ZrTi3MoN5 (R3m)

The starting structure is that of TiN (Fm-3m), with 1/5 of the Ti replaced by Mo and 1/5 of the Ti replaced by Zr in one ordered arrangement.

How was it computed?
The geometry is from PBEsol (VASP, 520 eV cutoff) under symmetry constraints. Values from the machine-learned potential PET-OMat-S follow a separate relaxation.

Computing times, on virtual CPUs of a shared server
Method | k-points | One run
PBEsol (VASP) | 11×11×11 | 3.3 min on 6 CPUs
PET-OMat-S | n/a | under 1 s on 1 CPU
One run is the wall time to compute the 10-atom cell from scratch, at fixed geometry with those k-points, plus any analysis of its bands, orbitals and charges, which differs between methods.

A machine-learned potential finds that this structure, once disturbed, distorts and gains at least 14 meV per atom. The density of states is a broadened average over interpolated bands, and can be 20% or more from the value at the Fermi level itself.

Where are the atoms?
Trigonal, R3m (No. 160, hexagonal axes), with a = 3.022 Å, c = 37.518 Å
N 3a (0, 0, 0.7026), 3a (0, 0, 0.1040), 3a (0, 0, 0.5004), 3a (0, 0, 0.8980), 3a (0, 0, 0.2951)
Ti 3a (0, 0, 0.8022), 3a (0, 0, 0.1993), 3a (0, 0, 0.5971)
Zr 3a (0, 0, 0.9984)
Mo 3a (0, 0, 0.4028)

What is known of its stability?
At 0 K, PET-OMat-S finds it unstable, with imaginary vibration in a supercell of 40 atoms (down to 212i cm⁻¹).

What does the calculation predict?
Property | PBEsol | PET-OMat-S
Formation energy (eV/atom) | −1.607 | −1.445
Volume per atom (Å³) | 9.89 | 10.19
Bulk modulus (GPa) | n/a | 269
Density of states at E_F (states/eV per atom) | 0.39 | n/a

It has no band gap in PBEsol, and the states at the Fermi level are mainly Ti d and Mo d.